Relaxed structures: TiPt3

In TiPt3, one Ti atom in 8 was replaced by Mg or Cd. All runs used one cell of 32 atoms, in which the atoms and the lattice relaxed.

Mg substituting for Ti in TiPt3 (Pm-3m), 1 in 8, relaxed in r2SCAN:
{"group": "Pm-3m", "cell": {"a": 7.841}, "sites": [["Mg", "1a", 0, 0, 0], ["Pt", "12i", 0, 0.253, 0.253], ["Pt", "12j", 0.2506, 0.2506, 0.5], ["Ti", "1b", 0.5, 0.5, 0.5], ["Ti", "3c", 0, 0.5, 0.5], ["Ti", "3d", 0, 0, 0.5]]}

Mg substituting for Ti in TiPt3 (Pm-3m), 1 in 8, relaxed in PBEsol:
{"group": "Pm-3m", "cell": {"a": 7.799}, "sites": [["Mg", "1a", 0, 0, 0], ["Pt", "12i", 0, 0.2531, 0.2531], ["Pt", "12j", 0.2506, 0.2506, 0.5], ["Ti", "1b", 0.5, 0.5, 0.5], ["Ti", "3c", 0, 0.5, 0.5], ["Ti", "3d", 0, 0, 0.5]]}

Mg substituting for Ti in TiPt3 (Pm-3m), 1 in 8, relaxed in r2SCAN+SOC:
{"group": "Pm-3m", "cell": {"a": 7.835}, "sites": [["Mg", "1a", 0, 0, 0], ["Pt", "12i", 0, 0.2529, 0.2529], ["Pt", "12j", 0.2505, 0.2505, 0.5], ["Ti", "1b", 0.5, 0.5, 0.5], ["Ti", "3c", 0, 0.5, 0.5], ["Ti", "3d", 0, 0, 0.5]]}

Mg substituting for Ti in TiPt3 (Pm-3m), 1 in 8, relaxed in HSE06:
{"group": "Pm-3m", "cell": {"a": 7.817}, "sites": [["Mg", "1a", 0, 0, 0], ["Pt", "12i", 0, 0.2532, 0.2532], ["Pt", "12j", 0.2507, 0.2507, 0.5], ["Ti", "1b", 0.5, 0.5, 0.5], ["Ti", "3c", 0, 0.5, 0.5], ["Ti", "3d", 0, 0, 0.5]]}

Cd substituting for Ti in TiPt3 (Pm-3m), 1 in 8, relaxed in r2SCAN:
{"group": "Pm-3m", "cell": {"a": 7.859}, "sites": [["Cd", "1a", 0, 0, 0], ["Pt", "12i", 0, 0.2557, 0.2557], ["Pt", "12j", 0.2511, 0.2511, 0.5], ["Ti", "1b", 0.5, 0.5, 0.5], ["Ti", "3c", 0, 0.5, 0.5], ["Ti", "3d", 0, 0, 0.5]]}

Cd substituting for Ti in TiPt3 (Pm-3m), 1 in 8, relaxed in PBEsol:
{"group": "Pm-3m", "cell": {"a": 7.815}, "sites": [["Cd", "1a", 0, 0, 0], ["Pt", "12i", 0, 0.2554, 0.2554], ["Pt", "12j", 0.251, 0.251, 0.5], ["Ti", "1b", 0.5, 0.5, 0.5], ["Ti", "3c", 0, 0.5, 0.5], ["Ti", "3d", 0, 0, 0.5]]}

Cd substituting for Ti in TiPt3 (Pm-3m), 1 in 8, relaxed in r2SCAN+SOC:
{"group": "Pm-3m", "cell": {"a": 7.854}, "sites": [["Cd", "1a", 0, 0, 0], ["Pt", "12i", 0, 0.2555, 0.2555], ["Pt", "12j", 0.251, 0.251, 0.5], ["Ti", "1b", 0.5, 0.5, 0.5], ["Ti", "3c", 0, 0.5, 0.5], ["Ti", "3d", 0, 0, 0.5]]}

Cd substituting for Ti in TiPt3 (Pm-3m), 1 in 8, relaxed in HSE06:
{"group": "Pm-3m", "cell": {"a": 7.836}, "sites": [["Cd", "1a", 0, 0, 0], ["Pt", "12i", 0, 0.2559, 0.2559], ["Pt", "12j", 0.2512, 0.2512, 0.5], ["Ti", "1b", 0.5, 0.5, 0.5], ["Ti", "3c", 0, 0.5, 0.5], ["Ti", "3d", 0, 0, 0.5]]}
